Relaxed structures from a DFT study of interstitial Zn in HfSiO4 (I41/amd)

They can include metastable forms and reference structures, such as a clean host or a free molecule. Learned potentials proposed many of the starting structures, and made any amorphous part.

A periodic cell (Hf16O64Si16Zn, charge +2), relaxed in r2SCAN:
97
Lattice="6.5812 -6.5812 5.9708 6.5812 6.5812 5.9708 -6.5812 -6.5812 5.9708" pbc="T T T"
Zn 1.573 0.073 2.204
O -1.207 -1.684 2.623
O 1.232 -1.729 2.698
Si -0.052 -1.693 3.756
Hf 3.389 1.725 3.791
O 3.352 -2.868 4.145
O 3.251 -0.425 4.086
O -0.028 -2.88 4.834
O -0.002 -0.414 4.753
Hf 0.014 -4.95 5.222
Si 3.283 -1.626 5.209
O 4.515 -4.957 5.642
O -2.056 -4.906 5.608
O 2.081 -4.934 5.635
O 2.082 1.646 5.602
O 4.509 1.658 5.643
O -4.523 -4.94 5.699
O 2.061 -1.645 6.279
O 4.501 -1.592 6.284
Hf 6.493 4.831 6.65
Si -3.239 -4.881 6.689
Si 3.292 -4.931 6.721
Hf -0.003 -1.654 6.732
Hf 6.575 -1.604 6.703
Si 3.274 1.647 6.718
O -0.012 -6.159 7.129
O 0.002 -3.721 7.139
O 6.49 -3.662 7.082
O 6.585 0.435 7.122
O 6.587 2.848 7.117
O 6.511 -6.114 7.201
O -3.194 -6.165 7.749
O 3.3 -6.146 7.803
O -3.251 -3.727 7.822
O 3.29 -3.709 7.793
O 3.274 0.433 7.795
O 3.278 2.868 7.788
Hf -3.109 -8.409 8.212
Hf 3.283 -8.219 8.221
Si 0.006 -4.941 8.203
Si 6.42 -4.777 8.208
Hf 3.284 -1.64 8.209
Si 6.586 1.637 8.212
O -1.159 -8.24 8.617
O 1.243 -8.216 8.613
O 7.789 -1.655 8.614
O -1.226 -1.635 8.628
O 1.212 -1.63 8.62
O 5.352 -1.646 8.626
O 7.76 -4.886 9.207
O -1.203 -4.943 9.3
O 1.208 -4.941 9.293
O 5.307 -4.845 9.336
O 5.366 1.642 9.275
O 7.802 1.656 9.288
Si 0.053 -8.225 9.704
Hf 3.248 -4.929 9.717
Si -0.004 -1.631 9.695
Si 6.575 -1.648 9.696
Hf 3.298 1.647 9.684
Hf 9.87 1.615 9.72
O 3.291 -9.448 10.115
O 3.3 -7.01 10.116
O 3.233 -2.855 10.136
O 9.867 -2.846 10.122
O 3.29 -0.416 10.138
O 9.86 -0.427 10.113
O 0.022 -9.441 10.765
O 0.013 -7.005 10.771
O -0.015 -2.865 10.771
O 6.603 -2.874 10.772
O -0.005 -0.44 10.812
O 6.578 -0.438 10.782
Hf -0.01 -11.492 11.153
Si 3.293 -8.229 11.193
Hf 0.018 -4.955 11.194
Hf 6.553 -4.929 11.236
Si 3.27 -1.636 11.209
Si 9.849 -1.627 11.193
O 4.503 -4.959 11.624
O 2.067 -4.949 11.617
O 2.073 -8.238 12.27
O 4.511 -8.228 12.272
O 4.511 -1.707 12.274
O 2.066 -1.596 12.331
O 8.651 -1.635 12.275
O 11.067 -1.646 12.264
Si 3.287 -4.989 12.684
Hf 6.609 -1.645 12.665
O 6.589 -6.151 13.089
O 6.59 -3.723 13.103
O 3.278 -6.18 13.775
O 3.3 -3.776 13.771
Hf 3.281 -8.219 14.166
Si 6.588 -4.944 14.18
O 5.367 -4.944 15.256
O 7.796 -4.944 15.271

A periodic cell (Hf16O64Si16Zn, charge +1, atomic moments summing to 0.8 μB), relaxed in r2SCAN:
97
Lattice="6.5812 -6.5812 5.9708 6.5812 6.5812 5.9708 -6.5812 -6.5812 5.9708" pbc="T T T"
O -1.235 -1.629 2.636
O 1.197 -1.606 2.663
Si -0.026 -1.594 3.72
Hf 3.263 1.667 3.732
O 3.283 -2.843 4.132
O 3.29 -0.418 4.121
O -0.009 -2.791 4.814
O -0.046 -0.395 4.804
Hf 0.086 -4.79 5.209
Si 3.281 -1.627 5.212
O -4.523 -4.908 5.613
O 2.101 -4.935 5.611
O 4.513 -4.938 5.615
O 2.059 1.626 5.636
O 4.493 1.645 5.625
O -2.102 -4.611 5.735
O 2.06 -1.614 6.286
O 4.489 -1.631 6.305
Si 3.307 -4.934 6.696
Si -3.357 -4.842 6.742
Hf -0.024 -1.622 6.712
Hf 6.569 -1.63 6.689
Si 3.282 1.638 6.708
Hf 6.528 4.948 6.712
O -0.052 -6.15 7.077
O 6.574 -6.141 7.113
O 0.06 -3.7 7.128
O 6.557 -3.704 7.117
O 6.559 0.436 7.139
O 6.57 2.879 7.088
O -3.293 -6.14 7.727
O 3.287 -6.153 7.77
O 3.285 -3.718 7.762
O 3.297 0.444 7.821
O 3.262 2.881 7.763
O -3.41 -3.682 7.858
Hf -3.333 -8.208 8.227
Hf 3.283 -8.21 8.196
Si -0.023 -4.942 8.181
Si 6.565 -4.926 8.195
Hf 3.245 -1.664 8.167
Si 6.573 1.684 8.186
O -1.235 -8.219 8.567
O 1.193 -8.21 8.61
O 7.794 -1.689 8.557
O -1.241 -1.64 8.61
O 1.185 -1.636 8.589
O 5.327 -1.627 8.693
O 1.192 -4.985 9.262
O -1.247 -4.911 9.252
O 5.344 -4.923 9.268
O 7.775 -4.947 9.282
O 7.799 1.707 9.262
O 5.36 1.773 9.262
Si -0.039 -8.216 9.68
Hf 3.271 -4.979 9.669
Si 6.633 -1.72 9.663
Si -0.022 -1.638 9.683
Hf 9.87 1.658 9.677
Hf 3.219 1.761 9.655
O 3.246 -9.397 10.073
O 3.291 -7.003 10.097
O 3.194 -2.944 10.07
O 9.85 -2.85 10.128
O 3.074 -0.529 10.13
O 9.846 -0.419 10.1
O 6.754 -0.481 10.738
O -0.036 -9.433 10.756
O -0.048 -7.004 10.764
O -0.008 -2.859 10.752
O 6.604 -2.887 10.781
O -0.012 -0.427 10.77
Zn 4.824 -0.006 10.966
Hf -0.019 -11.511 11.183
Si 3.273 -8.207 11.184
Hf -0.014 -4.927 11.173
Hf 6.56 -4.947 11.182
Si 3.111 -1.806 11.18
Si 9.859 -1.629 11.184
O 2.052 -4.94 11.597
O 4.488 -4.927 11.591
O 4.466 -1.639 12.135
O 2.047 -8.206 12.238
O 4.481 -8.218 12.27
O 2.011 -1.742 12.327
O 8.659 -1.641 12.286
O 11.071 -1.628 12.261
Si 3.273 -4.924 12.671
Hf 6.647 -1.688 12.706
O 6.557 -6.146 13.092
O 6.562 -3.718 13.095
O 3.305 -3.691 13.738
O 3.266 -6.132 13.759
Hf 3.28 -8.2 14.167
Si 6.549 -4.937 14.168
O 5.341 -4.935 15.245
O 7.762 -4.926 15.245

A periodic cell (Hf16O64Si16Zn, charge +1, atomic moments summing to 0.8 μB), relaxed in r2SCAN:
97
Lattice="6.5812 -6.5812 5.9708 6.5812 6.5812 5.9708 -6.5812 -6.5812 5.9708" pbc="T T T"
O 1.207 -1.657 2.665
O -1.234 -1.615 2.673
Si -0.008 -1.645 3.746
Hf 3.257 1.625 3.734
O 3.267 -2.869 4.182
O 3.271 -0.436 4.153
O 0.004 -2.867 4.82
O -0.004 -0.429 4.825
Hf -0.02 -4.936 5.245
Si 3.251 -1.643 5.239
O 2.064 -4.959 5.65
O -4.509 -4.945 5.643
O 2.047 1.616 5.646
O 4.443 1.664 5.621
O 4.491 -4.961 5.658
O -2.081 -4.946 5.667
O 2.047 -1.64 6.322
O 4.441 -1.622 6.334
Si -3.301 -4.957 6.731
Si 3.276 -4.957 6.737
Hf 0.022 -1.645 6.735
Si 3.249 1.634 6.729
Hf 6.576 4.954 6.735
Hf 6.452 -1.765 6.77
O 6.581 -6.183 7.144
O 6.585 -3.787 7.139
O 6.532 2.899 7.138
O -0.002 -6.158 7.157
O 0.015 -3.724 7.15
O 6.383 0.495 7.15
O -3.314 -6.174 7.805
O 3.269 -6.16 7.842
O 3.274 -3.735 7.811
O 3.271 0.426 7.815
O 3.262 2.859 7.777
O -3.264 -3.772 7.851
Hf 3.279 -8.252 8.199
Hf -3.302 -8.209 8.232
Si 6.573 -4.981 8.227
Si 0.002 -4.938 8.229
Hf 3.274 -1.651 8.228
Si 6.519 1.697 8.235
O -1.23 -8.225 8.621
O -1.222 -1.639 8.646
O 1.212 -1.638 8.643
O 7.799 -1.644 8.617
O 1.216 -8.243 8.659
O 5.343 -1.687 8.665
O 5.353 -4.964 9.294
O 7.786 -4.956 9.303
O -1.236 -4.91 9.294
O 1.2 -4.932 9.339
O 7.786 1.647 9.259
O 5.341 1.683 9.339
Si -0.027 -8.222 9.711
Hf 3.301 -4.923 9.692
Si -0.003 -1.616 9.714
Si 6.59 -1.647 9.715
Hf 3.272 1.608 9.707
Hf 9.849 1.654 9.749
O 3.402 -9.49 10.039
O 3.268 -2.876 10.122
O 9.855 -2.866 10.134
O 3.283 -0.447 10.127
O 9.859 -0.435 10.094
O 3.226 -7.029 10.26
O -0.065 -9.438 10.793
O -0.06 -6.966 10.752
O 6.606 -2.864 10.793
O -0.025 -2.833 10.789
O 0.001 -0.412 10.795
O 6.576 -0.425 10.788
Hf -0.007 -11.519 11.208
Si 3.412 -8.374 11.184
Hf 6.592 -4.938 11.203
Hf -0.152 -4.838 11.175
Si 3.282 -1.66 11.207
Si 9.858 -1.633 11.201
O 4.531 -4.88 11.597
O 2.089 -4.825 11.669
Zn 1.688 -6.653 12.232
O 2.2 -8.603 12.26
O 4.572 -8.272 12.297
O 2.068 -1.67 12.288
O 4.501 -1.664 12.277
O 8.647 -1.629 12.286
O 11.076 -1.631 12.278
Si 3.389 -4.827 12.714
Hf 6.569 -1.651 12.699
O 6.565 -6.152 13.117
O 6.567 -3.719 13.116
O 3.248 -6.172 13.655
O 3.348 -3.699 13.836
Hf 3.319 -8.324 14.22
Si 6.562 -4.935 14.195
O 5.332 -4.963 15.264
O 7.775 -4.921 15.278

A periodic cell (Hf16O64Si16Zn), relaxed in r2SCAN:
97
Lattice="6.5812 -6.5812 5.9708 6.5812 6.5812 5.9708 -6.5812 -6.5812 5.9708" pbc="T T T"
O -1.191 -1.738 2.632
O 1.247 -1.591 2.644
Si 0.018 -1.652 3.723
Hf 3.317 1.63 3.711
O 3.307 -2.866 4.181
O 3.307 -0.443 4.203
O 0.045 -2.863 4.809
O -0.04 -0.431 4.793
Hf -0.025 -4.935 5.242
Si 3.294 -1.656 5.272
O -2.091 -4.936 5.634
O 4.525 -4.91 5.629
O 2.066 1.634 5.63
O 4.51 1.657 5.644
O 2.08 -4.937 5.651
O 2.067 -1.647 6.332
O 4.512 -1.65 6.341
Si -3.416 -4.835 6.62
Si 3.311 -4.911 6.716
Hf 6.589 -1.66 6.73
Hf -0.008 -1.647 6.72
Si 3.28 1.645 6.708
Hf 6.42 4.785 6.719
Zn -4.9 -6.408 6.842
O 0.004 -6.154 7.15
O 6.566 -3.761 7.122
O -0.011 -3.716 7.136
O 6.584 0.396 7.14
O 6.58 2.807 7.14
O 6.31 -6.271 7.289
O 3.323 -6.128 7.799
O -3.292 -3.714 7.816
O 3.289 -3.697 7.802
O 3.295 0.435 7.787
O 3.268 2.879 7.773
O -3.035 -6.168 7.93
Hf 3.3 -8.185 8.213
Si -0.002 -4.928 8.218
Si 6.52 -4.938 8.238
Hf 3.281 -1.616 8.233
Si 6.595 1.595 8.229
Hf -3.189 -8.256 8.312
O -1.167 -8.253 8.632
O 1.25 -8.224 8.646
O 7.788 -1.658 8.619
O -1.227 -1.628 8.639
O 1.203 -1.634 8.647
O 5.357 -1.648 8.644
O 7.779 -4.988 9.275
O -1.183 -4.899 9.331
O 1.225 -4.924 9.289
O 5.342 -4.845 9.342
O 5.381 1.64 9.297
O 7.812 1.624 9.297
Si 0.035 -8.212 9.714
Hf 3.283 -4.899 9.72
Si -0.014 -1.628 9.721
Si 6.579 -1.647 9.711
Hf 9.881 1.631 9.722
Hf 3.308 1.761 9.681
O 3.486 -9.302 10
O 3.291 -6.937 10.135
O 9.836 -2.868 10.11
O 3.278 -2.826 10.124
O 9.857 -0.435 10.117
O 3.255 -0.376 10.152
O -0.046 -9.412 10.791
O 0.009 -6.997 10.783
O -0.042 -2.864 10.79
O 6.596 -2.857 10.796
O -0.014 -0.431 10.833
O 6.574 -0.429 10.789
Hf 0.07 -11.45 11.157
Si 3.315 -8.19 11.177
Hf 0.003 -4.953 11.192
Hf 6.575 -4.936 11.201
Si 9.813 -1.656 11.179
Si 3.299 -1.617 11.199
O 2.192 -10.804 11.328
O 2.067 -4.896 11.631
O 4.503 -4.906 11.634
O 2.079 -8.192 12.245
O 4.509 -8.227 12.283
O 2.038 -1.692 12.28
O 4.493 -1.653 12.295
O 11.028 -1.685 12.263
O 8.623 -1.622 12.275
Si 3.288 -4.925 12.708
Hf 6.579 -1.644 12.691
O 6.561 -6.158 13.083
O 6.591 -3.719 13.106
O 3.288 -6.152 13.771
O 3.302 -3.719 13.801
Hf 3.286 -8.236 14.165
Si 6.573 -4.949 14.167
O 7.793 -4.983 15.233
O 5.371 -4.938 15.26

A periodic cell (Hf16O64Si16Zn, charge -1, atomic moments summing to 0.8 μB), relaxed in r2SCAN:
97
Lattice="6.5812 -6.5812 5.9708 6.5812 6.5812 5.9708 -6.5812 -6.5812 5.9708" pbc="T T T"
O -1.352 -1.69 2.519
O 1.217 -1.685 2.57
Hf 3.303 1.589 3.727
O 3.634 -2.953 4.105
O 3.455 -0.42 4.131
Si 1.062 -1.833 4.184
O 0.022 -2.905 4.885
O 0.276 -0.521 4.919
Hf -0.005 -4.938 5.239
Si 3.105 -1.729 5.15
O -4.508 -4.977 5.629
O -2.072 -4.946 5.645
O 2.085 -4.927 5.63
O 2.083 1.592 5.636
O 4.513 1.646 5.645
O 4.521 -4.986 5.672
O 4.414 -1.693 6.278
O 2.083 -1.641 6.535
Si -3.298 -4.954 6.709
Si 3.288 -4.956 6.725
Hf 6.468 -1.635 6.676
Si 3.295 1.599 6.711
Hf -0.015 -1.669 6.835
Hf 6.515 4.932 6.808
O 6.675 -3.682 7.05
O 0.012 -6.155 7.126
O 6.577 0.426 7.146
O 6.568 2.844 7.129
O 6.55 -6.117 7.183
O -0.009 -3.734 7.181
O -3.291 -6.169 7.783
O 3.275 -6.174 7.806
O -3.3 -3.735 7.779
O 3.23 -3.749 7.81
O 3.321 0.418 7.819
O 3.251 2.821 7.776
Hf 3.252 -8.302 8.121
Hf -3.234 -8.244 8.182
Si 0 -4.961 8.231
Si 6.61 -4.835 8.181
Hf 3.272 -1.662 8.216
Si 6.58 1.651 8.224
O -1.187 -8.193 8.557
O 1.202 -8.226 8.614
O 7.773 -1.653 8.624
O 5.352 -1.644 8.609
O -1.263 -1.65 8.665
O 1.17 -1.635 8.717
O 5.363 -4.557 9.176
O 1.208 -4.972 9.31
O -1.22 -4.946 9.294
O 7.788 -4.948 9.297
O 5.365 1.636 9.3
O 7.809 1.684 9.29
Si -0.019 -8.227 9.685
Zn 5.285 -6.894 9.748
Hf 3.277 -4.902 9.704
Si 6.562 -1.644 9.696
Hf 3.293 1.617 9.698
Hf 9.904 1.648 9.694
Si -0.056 -1.649 9.769
O 3.24 -9.496 10.12
O 3.211 -7.062 10.149
O 3.259 -2.861 10.123
O 9.818 -2.892 10.086
O 3.292 -0.432 10.128
O 9.824 -0.444 10.091
O -0.023 -9.458 10.734
O -0.03 -7.02 10.778
O -0.047 -2.886 10.809
O 6.592 -2.84 10.804
O -0.05 -0.434 10.841
O 6.563 -0.424 10.77
Si 9.829 -1.671 11.147
Hf 0 -11.526 11.195
Si 3.222 -8.306 11.213
Hf -0.008 -4.937 11.211
Hf 6.596 -4.903 11.204
Si 3.253 -1.647 11.198
O 2.061 -4.946 11.61
O 4.497 -4.887 11.607
O 8.624 -1.662 12.243
O 11.046 -1.683 12.199
O 2.021 -8.262 12.287
O 4.482 -8.242 12.253
O 4.491 -1.656 12.26
O 2.049 -1.645 12.272
Si 3.28 -4.944 12.678
Hf 6.571 -1.645 12.68
O 6.538 -6.157 13.106
O 6.578 -3.723 13.12
O 3.289 -6.167 13.745
O 3.284 -3.731 13.751
Hf 3.236 -8.241 14.169
Si 6.58 -4.953 14.186
O 5.377 -5 15.267
O 7.8 -4.966 15.255

A periodic cell (Hf16O64Si16Zn, charge -2), relaxed in r2SCAN:
97
Lattice="6.5812 -6.5812 5.9708 6.5812 6.5812 5.9708 -6.5812 -6.5812 5.9708" pbc="T T T"
O -1.208 -1.623 2.581
O 1.171 -1.721 2.676
Hf 3.308 1.688 3.703
Si -0.07 -1.802 3.807
O 3.401 -2.998 4.01
O 3.323 -0.44 4.075
O -0.892 -2.885 4.74
O -0.014 -0.48 4.816
Zn 1.852 -2.841 5.067
Hf -0.036 -4.839 5.194
O -2.088 -5.027 5.65
O 4.557 -4.991 5.642
O 2.065 1.784 5.621
O 4.593 1.956 5.581
O -4.516 -4.965 5.659
O 2.125 -4.974 5.654
Si 3.479 -0.619 5.691
O 4.579 -1.637 6.373
O 2.203 -1.422 6.453
Si 3.373 1.428 6.642
Si -3.295 -4.995 6.724
Si 3.353 -4.993 6.726
Hf -0.035 -1.652 6.67
Hf 6.595 -1.675 6.732
Hf 6.592 4.913 6.756
O 0.019 -6.152 7.116
O 6.613 -6.168 7.124
O -0.017 -3.717 7.124
O 6.595 -3.737 7.14
O 6.573 0.406 7.106
O 6.63 2.832 7.144
O -3.3 -6.189 7.81
O 3.324 -6.211 7.794
O 3.316 -3.762 7.798
O -3.28 -3.746 7.776
O 3.348 2.747 7.764
O 3.278 0.424 8.037
Hf 3.315 -8.355 8.182
Si 6.598 -4.964 8.205
Si 0.019 -4.947 8.189
Si 6.599 1.603 8.201
Hf -3.284 -8.309 8.3
Hf 3.307 -1.681 8.332
O -1.189 -8.234 8.611
O 1.224 -8.222 8.618
O 1.221 -1.698 8.638
O 7.799 -1.639 8.624
O -1.221 -1.672 8.659
O 5.377 -1.669 8.68
O 5.384 -4.957 9.279
O 7.813 -4.954 9.278
O -1.2 -4.939 9.257
O 1.237 -4.949 9.262
O 5.389 1.545 9.276
O 7.818 1.616 9.277
Hf 9.942 1.609 9.625
Si 0.007 -8.241 9.703
Hf 3.315 -5.013 9.69
Si 0.014 -1.662 9.711
Si 6.603 -1.639 9.733
Hf 3.307 1.615 9.716
O 3.156 -9.475 10.096
O 3.34 -7.064 10.105
O 9.835 -2.846 10.057
O 9.88 -0.451 10.121
O 3.298 -2.933 10.17
O 3.273 -0.497 10.208
O 0.016 -9.46 10.778
O -0.027 -7.013 10.77
O 0.07 -2.87 10.79
O 6.599 -2.87 10.789
O 0.021 -0.442 10.783
O 6.618 -0.424 10.804
Hf 0.023 -11.538 11.186
Si 3.308 -8.274 11.19
Hf 6.631 -4.953 11.187
Hf 0.003 -4.917 11.178
Si 9.879 -1.677 11.185
Si 3.295 -1.717 11.264
O 2.094 -5.018 11.577
O 4.537 -5.009 11.588
O 11.108 -1.691 12.236
O 2.069 -8.255 12.259
O 2.081 -1.703 12.333
O 4.532 -1.699 12.302
O 8.675 -1.688 12.274
O 4.45 -8.149 12.358
Si 3.311 -4.994 12.646
Hf 6.59 -1.645 12.693
O 6.639 -6.16 13.092
O 6.583 -3.728 13.109
O 3.318 -3.766 13.683
O 3.284 -6.181 13.757
Hf 3.292 -8.233 14.178
Si 6.625 -4.949 14.171
O 5.399 -4.998 15.233
O 7.805 -4.937 15.281

A periodic cell (Hf16O64Si16Zn, charge -3, atomic moments summing to 0.7 μB), relaxed in r2SCAN:
97
Lattice="6.5812 -6.5812 5.9708 6.5812 6.5812 5.9708 -6.5812 -6.5812 5.9708" pbc="T T T"
O -1.275 -1.614 2.645
O 1.198 -1.601 2.677
Si -0.056 -1.611 3.713
Hf 3.222 1.691 3.781
O 3.3 -2.824 4.158
O 3.281 -0.388 4.201
O -0.009 -2.832 4.773
O -0.042 -0.417 4.842
Hf 0.041 -4.888 5.128
Si 3.295 -1.623 5.246
O -2.062 -4.964 5.428
O 2.109 -4.887 5.642
O 4.511 1.67 5.646
O -4.385 -4.911 5.71
O 4.555 -4.916 5.668
O 2.073 1.714 5.684
O 4.497 -1.655 6.327
O 2.069 -1.63 6.312
Si 3.322 -4.902 6.727
Hf 6.587 -1.607 6.671
Hf 0.011 -1.535 6.748
Si 3.322 1.65 6.736
Hf 6.539 4.962 6.735
Si -3.066 -4.847 6.819
O -0.195 -5.994 7.03
O 6.615 -6.116 7.145
O -0.017 -3.591 7.088
O 6.613 0.455 7.105
O 6.616 2.902 7.119
O 6.611 -3.677 7.18
O 3.227 -6.145 7.788
Si -1.018 -4.709 7.767
O 3.324 -3.698 7.817
O 3.319 0.408 7.776
O 3.353 2.832 7.841
O -3.424 -6.139 7.861
O -3.609 -3.611 7.851
Hf -3.266 -8.152 8.246
Si 6.598 -4.91 8.228
Hf 3.294 -1.637 8.229
Si 6.649 1.675 8.166
Hf 2.98 -8.324 8.362
Zn 1.163 -6.428 8.388
O -1.161 -8.164 8.647
O 1.225 -1.609 8.64
O 5.353 -1.597 8.629
O 7.788 -1.537 8.615
O -1.219 -1.613 8.653
O 5.432 1.645 9.226
O 7.874 1.684 9.248
O 5.357 -4.93 9.272
O 7.764 -4.952 9.357
O -1.232 -4.861 9.38
O 1.32 -4.887 9.45
Si 0.257 -8.287 9.615
Si 0.011 -1.614 9.723
Si 6.581 -1.596 9.689
Hf 3.317 1.631 9.732
Hf 9.983 1.688 9.721
Hf 3.299 -4.892 9.789
O 9.859 -2.82 10.13
O 3.279 -0.44 10.102
O 3.299 -9.446 10.195
O 3.379 -6.975 10.159
O 3.321 -2.839 10.168
O 9.853 -0.386 10.158
O 6.589 -2.85 10.708
O -0.04 -7.035 10.802
O 0.026 -2.831 10.787
O 0.004 -0.402 10.804
O 6.622 -0.4 10.776
O 0.086 -9.416 10.86
Hf 0.048 -4.939 11.131
Hf 0.142 -11.489 11.232
Si 3.3 -8.189 11.228
Hf 6.538 -4.928 11.2
Si 3.267 -1.606 11.226
Si 9.883 -1.619 11.228
O 4.472 -5.001 11.584
O 2.084 -4.903 11.727
O 11.135 -1.623 12.213
O 4.51 -8.226 12.321
O 2.091 -8.105 12.3
O 8.646 -1.712 12.276
O 2.056 -1.631 12.295
O 4.479 -1.547 12.297
Si 3.334 -4.904 12.739
Hf 6.545 -1.72 12.713
O 6.186 -3.766 12.875
O 6.694 -6.021 13.166
O 3.392 -6.103 13.83
O 3.359 -3.667 13.786
Hf 3.255 -8.203 14.217
Si 6.705 -4.641 14.205
O 7.528 -2.847 14.423
O 7.856 -5.082 15.338
O 5.461 -4.762 15.301

A periodic cell (Hf16O64Si16Zn, charge -4), relaxed in r2SCAN:
97
Lattice="6.5812 -6.5812 5.9708 6.5812 6.5812 5.9708 -6.5812 -6.5812 5.9708" pbc="T T T"
O -1.248 -1.672 2.667
O 1.181 -1.63 2.661
Si -0.029 -1.624 3.741
Hf 3.283 1.651 3.741
O 3.149 -2.835 4.132
O 3.294 -0.422 4.152
O -0.017 -2.871 4.809
O -0.039 -0.424 4.807
Hf 0.058 -4.963 5.202
Si 3.25 -1.641 5.212
O 2.151 -4.785 5.55
O -2.068 -5.029 5.649
O 2.07 1.635 5.639
O -4.485 -4.932 5.673
O 4.549 -4.873 5.675
O 4.478 1.641 5.651
O 2.039 -1.654 6.293
O 4.465 -1.696 6.283
Hf 6.585 -1.621 6.629
Si -3.276 -4.946 6.742
Si 3.295 -4.924 6.688
Hf -0.022 -1.846 6.739
Si 3.261 1.633 6.727
Hf 6.589 4.937 6.728
O 0.503 -6.103 6.837
O -0.162 -3.904 7.121
O 6.575 0.437 7.102
O 6.47 2.857 7.093
O 6.57 -6.126 7.236
O 6.588 -3.691 7.205
O 3.288 -6.168 7.739
O -3.332 -6.13 7.837
O 3.292 -3.752 7.815
O -3.31 -3.697 7.773
O 3.249 0.395 7.781
O 3.288 2.841 7.808
Hf -3.305 -8.3 8.203
Hf 3.255 -8.242 8.193
Si -0.11 -5.303 8.183
Hf 3.264 -1.697 8.189
Si 6.561 1.648 8.176
Si 6.558 -4.908 8.294
O -0.828 -6.971 8.41
O 1.274 -8.233 8.634
O 1.264 -2.006 8.57
O -1.257 -1.81 8.616
O 5.343 -1.643 8.563
O 7.807 -1.596 8.586
O 5.332 1.642 9.248
O 1.152 -5.079 9.251
O 5.313 -4.924 9.327
O 7.786 -4.901 9.338
O -1.256 -4.777 9.327
O 7.742 1.569 9.299
Si -0.158 -8.17 9.551
Si 6.566 -1.644 9.626
Si 0.056 -1.448 9.639
Hf 9.865 1.708 9.595
Hf 3.226 -4.958 9.7
Hf 3.295 1.64 9.726
O 3.308 -9.465 10.146
O 3.327 -7.024 10.089
O 3.3 -2.876 10.146
O 9.839 -2.854 10.097
O 3.271 -0.454 10.082
O 9.926 -0.416 10.102
O 6.575 -2.86 10.67
O 6.513 -0.438 10.698
O 0.096 -9.41 10.848
O -0.071 -7.029 10.807
O 0.058 -2.759 10.762
O -0.031 -0.436 11.025
Hf -0.035 -4.871 11.113
Si 3.294 -8.221 11.182
Si 3.297 -1.637 11.199
Si 9.908 -1.64 11.166
Hf 0.026 -11.461 11.318
Hf 6.542 -4.884 11.317
O 2.034 -5.029 11.512
O 4.428 -4.858 11.632
O 8.689 -1.667 12.226
O 2.099 -8.174 12.27
O 4.51 -8.235 12.26
O 11.086 -1.677 12.277
O 4.517 -1.619 12.278
O 2.089 -1.544 12.27
Hf 6.646 -1.602 12.639
Si 3.181 -4.844 12.695
O 6.624 -3.629 12.939
O 6.584 -6.223 13.028
O 2.515 -3.697 13.624
O 3.306 -6.102 13.751
Hf 3.311 -8.212 14.164
Zn 5.291 -3.41 14.359
Si 6.732 -5.981 14.631
O 7.875 -4.998 15.308
O 5.496 -5.135 15.396

A periodic cell (Hf16O64Si16Zn, charge -4), relaxed in r2SCAN:
97
Lattice="6.5812 -6.5812 5.9708 6.5812 6.5812 5.9708 -6.5812 -6.5812 5.9708" pbc="T T T"
O -1.279 -1.762 2.427
O 1.225 -1.694 2.558
Hf 3.294 1.58 3.693
O 3.594 -2.959 4.098
O 3.457 -0.414 4.119
Si 1.036 -1.811 4.163
O 0.034 -2.928 4.861
O 0.184 -0.549 4.93
Si 3.068 -1.717 5.131
Hf 0 -4.957 5.228
O -2.054 -4.981 5.637
O 4.501 -5.014 5.622
O -4.479 -4.898 5.614
O 2.076 -4.907 5.602
O 2.096 1.568 5.61
O 4.535 1.628 5.626
O 4.376 -1.69 6.28
O 2.044 -1.649 6.517
Si -3.28 -4.953 6.697
Si 3.28 -4.958 6.679
Si 3.312 1.588 6.676
Hf -0.15 -1.672 6.769
Hf 6.42 -1.703 6.759
Hf 6.57 4.933 6.755
O 0.054 -6.127 7.106
O 6.632 -6.12 7.073
O 6.511 -3.778 7.114
O 6.622 2.81 7.085
O -0.027 -3.726 7.179
O 6.591 0.401 7.151
O 3.274 -6.175 7.742
O 3.272 2.822 7.715
O -3.296 -6.177 7.754
O -3.257 -3.77 7.8
O 3.269 -3.753 7.762
O 3.315 0.422 7.792
Hf 3.341 -8.302 8.048
Hf -3.093 -8.254 8.162
Si 0.03 -4.958 8.229
Hf 3.22 -1.652 8.19
Si 6.603 1.637 8.2
Si 6.391 -4.962 8.331
O -1.2 -8.209 8.435
O 1.25 -8.251 8.501
O -1.283 -1.668 8.643
O 5.3 -1.536 8.636
O 7.717 -1.722 8.676
O 1.145 -1.649 8.671
O -1.193 -4.97 9.288
O 1.258 -4.977 9.287
O 7.777 -4.919 9.29
O 5.401 -4.028 9.338
O 5.384 1.636 9.267
O 7.826 1.675 9.267
Zn 5.415 -6.798 9.486
Hf 3.42 -4.888 9.644
Si -0.061 -1.665 9.732
Si 6.508 -1.673 9.74
Hf 9.926 1.647 9.66
Hf 3.318 1.654 9.67
O 3.449 -9.521 10.056
Si 0.888 -8.236 10.093
O 3.494 -6.991 10.078
O 3.165 -2.852 10.082
O 9.821 -2.91 10.086
O 3.23 -0.407 10.103
O 9.805 -0.443 10.062
O 0.044 -9.473 10.812
O 0.024 -7.024 10.826
O -0.032 -2.905 10.767
O -0.034 -0.435 10.777
O 6.536 -0.396 10.753
O 6.69 -2.787 10.919
Si 2.963 -8.27 11.08
Si 9.828 -1.666 11.117
Hf 0.009 -11.518 11.242
Hf 0.026 -4.983 11.193
Hf 6.616 -4.85 11.155
Si 3.217 -1.638 11.152
O 2.118 -4.993 11.572
O 4.55 -4.937 11.586
O 4.489 -1.67 12.143
O 11.079 -1.671 12.132
O 4.353 -8.254 12.224
O 2.042 -1.648 12.237
O 8.664 -1.632 12.233
O 2.012 -8.294 12.489
Si 3.321 -4.972 12.65
Hf 6.546 -1.637 12.769
O 6.547 -6.185 13.123
O 6.613 -3.765 13.099
O 3.31 -6.164 13.744
O 3.325 -3.748 13.707
Hf 3.215 -8.263 14.149
Si 6.601 -4.965 14.184
O 7.829 -4.936 15.243
O 5.391 -4.992 15.254
